Relaxed structures: SnSiGe2

The amount of Bi in SnSiGe2 was varied, by putting it in place of one Sn atom (next to 4 Ge) in cells of 32 and 16 atoms. In each cell the atoms and the lattice relaxed.

SnSiGe2 (P3m1), relaxed in revTPSS (VASP):
{"group": "P3m1", "cell": {"a": 4.129, "c": 13.622}, "sites": [["Ge", "1a", 0, 0, 0.1617], ["Ge", "1b", "1/3", "2/3", 0.1035], ["Ge", "1b", "1/3", "2/3", 0.3939], ["Ge", "1c", "2/3", "1/3", 0.6629], ["Si", "1a", 0, 0, 0.3407], ["Si", "1c", "2/3", "1/3", 0.8396], ["Sn", "1b", "1/3", "2/3", 0.5886], ["Sn", "1b", "1/3", "2/3", 0.909]]}

SnSiGe2 (P3m1), relaxed in rev-vdW-DF2 (CP2K):
{"group": "P3m1", "cell": {"a": 4.183, "c": 13.803}, "sites": [["Ge", "1a", 0, 0, 0.1619], ["Ge", "1b", "1/3", "2/3", 0.103], ["Ge", "1b", "1/3", "2/3", 0.3942], ["Ge", "1c", "2/3", "1/3", 0.6633], ["Si", "1a", 0, 0, 0.3403], ["Si", "1c", "2/3", "1/3", 0.84], ["Sn", "1b", "1/3", "2/3", 0.5894], ["Sn", "1b", "1/3", "2/3", 0.908]]}

Bi substituting for Sn (next to 4 Ge) in SnSiGe2 (P3m1), 12.5% Bi, relaxed in PBEsol (VASP):
{"group": "P3m1", "cell": {"a": 8.25, "c": 13.582}, "sites": [["Bi", "1a", 0, 0, 0.5889], ["Ge", "1a", 0, 0, 0.1044], ["Ge", "1a", 0, 0, 0.3843], ["Ge", "1b", "1/3", "2/3", 0.1612], ["Ge", "1c", "2/3", "1/3", 0.6653], ["Ge", "3d", 0.0005, 0.5003, 0.3917], ["Ge", "3d", 0.1742, 0.3484, 0.666], ["Ge", "3d", 0.3337, 0.1668, 0.1608], ["Ge", "3d", 0.5, 0, 0.1047], ["Si", "1b", "1/3", "2/3", 0.34], ["Si", "1c", "2/3", "1/3", 0.842], ["Si", "3d", 0.1673, 0.3346, 0.8422], ["Si", "3d", 0.336, 0.168, 0.3391], ["Sn", "1a", 0, 0, 0.9091], ["Sn", "3d", 0.5002, 0.0003, 0.9105], ["Sn", "3d", 0.5024, 0.0048, 0.5864]]}

Bi substituting for Sn (next to 4 Ge) in SnSiGe2 (P3m1), 12.5% Bi, relaxed in revTPSS (VASP):
{"group": "P3m1", "cell": {"a": 8.29, "c": 13.644}, "sites": [["Bi", "1a", 0, 0, 0.5888], ["Ge", "1a", 0, 0, 0.1046], ["Ge", "1a", 0, 0, 0.3841], ["Ge", "1b", "1/3", "2/3", 0.1614], ["Ge", "1c", "2/3", "1/3", 0.6653], ["Ge", "3d", 0, 0.5, 0.1048], ["Ge", "3d", 0.0006, 0.5003, 0.3917], ["Ge", "3d", 0.1744, 0.3488, 0.6659], ["Ge", "3d", 0.3337, 0.1669, 0.161], ["Si", "1b", "1/3", "2/3", 0.3401], ["Si", "1c", "2/3", "1/3", 0.842], ["Si", "3d", 0.1673, 0.3346, 0.842], ["Si", "3d", 0.336, 0.168, 0.3392], ["Sn", "1a", 0, 0, 0.9092], ["Sn", "3d", 0.5001, 0.0003, 0.9105], ["Sn", "3d", 0.5025, 0.005, 0.5864]]}

Bi substituting for Sn (next to 4 Ge) in SnSiGe2 (P3m1), 12.5% Bi, relaxed in rev-vdW-DF2 (CP2K):
{"group": "P3m1", "cell": {"a": 8.396, "c": 13.849}, "sites": [["Bi", "1a", 0, 0, 0.5895], ["Ge", "1a", 0, 0, 0.1038], ["Ge", "1a", 0, 0, 0.3847], ["Ge", "1b", "1/3", "2/3", 0.1614], ["Ge", "1c", "2/3", "1/3", 0.6658], ["Ge", "3d", 0, 0.5, 0.104], ["Ge", "3d", 0.0007, 0.5003, 0.3922], ["Ge", "3d", 0.1742, 0.3484, 0.6665], ["Ge", "3d", 0.3339, 0.1669, 0.1611], ["Si", "1b", "1/3", "2/3", 0.3395], ["Si", "1c", "2/3", "1/3", 0.8422], ["Si", "3d", 0.1673, 0.3346, 0.8424], ["Si", "3d", 0.3361, 0.1681, 0.3386], ["Sn", "1a", 0, 0, 0.9081], ["Sn", "3d", 0.5001, 0.0003, 0.9095], ["Sn", "3d", 0.5024, 0.0048, 0.5874]]}

Bi substituting for Sn (next to 4 Ge) in SnSiGe2 (P3m1), 25% Bi, relaxed in PBEsol (VASP):
16
Lattice="2.0523 -3.5547 0 -4.1046 0 0 0 0 -27.7858" pbc="T T T"
Sn 0 0 -26.416
Si -2.052 -1.185 -25.462
Ge -2.052 -1.185 -23.075
Sn 0 0 -22.049
Ge 0 0 -19.407
Si 0 -2.37 -18.683
Ge 0 -2.37 -16.258
Ge 0 0 -15.477
Sn 0 0 -12.828
Si -2.052 -1.185 -11.896
Ge -2.052 -1.185 -9.512
Bi 0 0 -8.18
Ge 0 0 -5.2
Si 0 -2.37 -4.498
Ge 0 -2.37 -2.068
Ge 0 0 -1.277

Bi substituting for Sn (next to 4 Ge) in SnSiGe2 (P3m1), 25% Bi, relaxed in revTPSS (VASP):
16
Lattice="2.0602 -3.5684 0 -4.1205 0 0 0 0 -27.9898" pbc="T T T"
Sn 0 0 -26.602
Si -2.06 -1.189 -25.638
Ge -2.06 -1.189 -23.24
Sn 0 0 -22.209
Ge 0 0 -19.555
Si 0 -2.379 -18.824
Ge 0 -2.379 -16.39
Ge 0 0 -15.599
Sn 0 0 -12.939
Si -2.06 -1.189 -11.996
Ge -2.06 -1.189 -9.604
Bi 0 0 -8.255
Ge 0 0 -5.217
Si 0 -2.379 -4.51
Ge 0 -2.379 -2.072
Ge 0 0 -1.27

Bi substituting for Sn (next to 4 Ge) in SnSiGe2 (P3m1), 25% Bi, relaxed in rev-vdW-DF2 (CP2K):
16
Lattice="2.0897 -3.6194 0 -4.1793 0 0 0 0 -28.341" pbc="T T T"
Sn 0 0 -26.916
Si -2.09 -1.206 -25.965
Ge -2.09 -1.206 -23.535
Sn 0 0 -22.499
Ge 0 0 -19.804
Si 0 -2.413 -19.059
Ge 0 -2.413 -16.599
Ge 0 0 -15.792
Sn 0 0 -13.087
Si -2.09 -1.206 -12.156
Ge -2.09 -1.206 -9.727
Bi 0 0 -8.37
Ge 0 0 -5.287
Si 0 -2.413 -4.561
Ge 0 -2.413 -2.094
Ge 0 0 -1.276
